Magnetic moments of V3MnAu4O12 (Cm)

The starting structure is that of AgVO3 (Cm), with the V on one of its sites replaced by Mn, and Ag replaced by Au.

VASP relaxed the atoms and the lattice in PBE+U, with PBE PAW potentials (O, V_pv, Mn_pv, Au), a 520 eV cutoff, Gaussian smearing of 0.05 eV, U = 3.25 eV on V d, U = 3.9 eV on Mn d and 6×3×6 k-points along the computed cell's own vectors. r2SCAN was run once at that geometry, with no U, from the same starting spins. The spins are collinear and spin–orbit coupling is left out, so no moment has an orbital part. An atom's moment is the part within a sphere round it, so the atoms' moments needn't add up to the cell's. In a test, such moments on V to Ni lay typically 0.2 to 0.4 μB from measured ordered moments. In a test, a search of spin orders like the one below ended with antiparallel spins for three in four known antiferromagnets, and with parallel ones for seven in eight ferromagnets.

Computing times, on virtual CPUs of a shared server
Method | k-points | Work | Runs | Total CPU time
PBE+U (VASP) | 6×3×6 | 1 cell of 20 atoms, relaxed | 23 | 34 h
r2SCAN (VASP) | 6×3×6 | 1 cell of 20 atoms, fixed geometry | 1 | 1.7 h
A total includes any relaxation, mostly from another method's geometry, and further runs for band edges, spin states, other properties or references, whose cells and meshes can differ.

A machine-learned potential finds that the relaxed structure, once disturbed, distorts and gains about 71 meV per atom or more. The atoms moved far, or the cell changed much in shape, as it relaxed. So its bonds may not be those of the starting structure. In a metal, r2SCAN tends to overstate moments. The PBE+U formation energy is against the pure elements, each relaxed by the same method but with no U on V or Mn. It includes the fitted corrections of Wang et al. (2021) that the Materials Project uses: −0.687 eV for each O, −1.700 eV for each V and −1.668 eV for each Mn. In a test on known compounds, such values lay typically 0.05 eV per atom from measured enthalpies, and over 0.18 in one case of ten. It doesn't show whether the crystal is stable against other compounds.

The crystal is monoclinic (Cm). Its 20-atom cell in fractional coordinates:
a, b, c = 3.708, 8.285, 9.806 Å; α, β, γ = 108.87°, 100.9°, 90°
O 0.3491 0.7111 0.6983
O 0.2415 0.2435 0.483
O 0.5613 0.5361 0.1226
O 0.9087 0.9651 0.8174
O 0.6429 0.2804 0.2858
O 0.1023 0.0185 0.2046
O 0.1833 0.508 0.3667
O 0.7556 0.8096 0.5111
O 0.8044 0.5091 0.6088
O 0.0311 0.2541 0.0622
O 0.0131 0.7274 0.0263
O 0.3882 0.3954 0.7763
V 0.1301 0.2478 0.2602
V 0.3141 0.448 0.6281
V 0.8395 0.7699 0.679
Mn 0.6734 0.5559 0.3468
Au 0.7371 0.049 0.4742
Au 0.0248 0.4986 0.0496
Au 0.5568 0.8691 0.1136
Au 0.4674 0.106 0.9349

Spin moments in μB, in the same order of atoms:
PBE+U: 0.00 −0.01 0.00 0.03 −0.09 −0.09 −0.06 0.00 0.01 −0.04 0.04 0.00 0.77 0.02 −0.08 4.25 0.00 0.02 0.02 0.01
r2SCAN: 0.00 −0.01 0.03 0.00 −0.05 −0.08 −0.01 0.00 0.02 −0.04 0.08 0.00 0.67 0.02 0.04 4.04 0.00 0.04 0.06 −0.02

Net spin moment of the 20-atom cell: PBE+U gives 5.00 μB, r2SCAN gives 5.00 μB
Formation energy: PBE+U gives −1.383 eV/atom
Volume: PBE+U gives 13.96 Å³ per atom

In PBE+U the state given has parallel spins, and no gap or one of under 0.1 eV. Its spins started with sizes of 3 μB on V and 5 μB on Mn. The crystal was first relaxed from a start with parallel spins, and one other pattern of signs was then tried at that geometry. The first state is the one given. The other had antiparallel spins that don't cancel, with a net moment of 4.00 μB for this cell, and lay 10 meV per atom of Mn or V above it. An order that wasn't tried may lie lower. The relaxation kept the symmetry of the atoms and their starting spins. Any distortions of under 0.02 Å were then averaged out.